Relaxed structures: MnNi2Si

The Si and Mn atoms of MnNi2Si were arranged in different patterns on the sites that they share. All patterns used one cell of 16 atoms with 8 of these sites, and the atoms and the lattice relaxed.

MnNi2Si (P4/mmm), spin-polarized, relaxed in PBEsol (VASP):
{"group": "P4/mmm", "cell": {"a": 2.746, "c": 6.005}, "sites": [["Mn", "1a", 0, 0, 0], ["Ni", "2h", 0.5, 0.5, 0.2795], ["Si", "1b", 0, 0, 0.5]]}
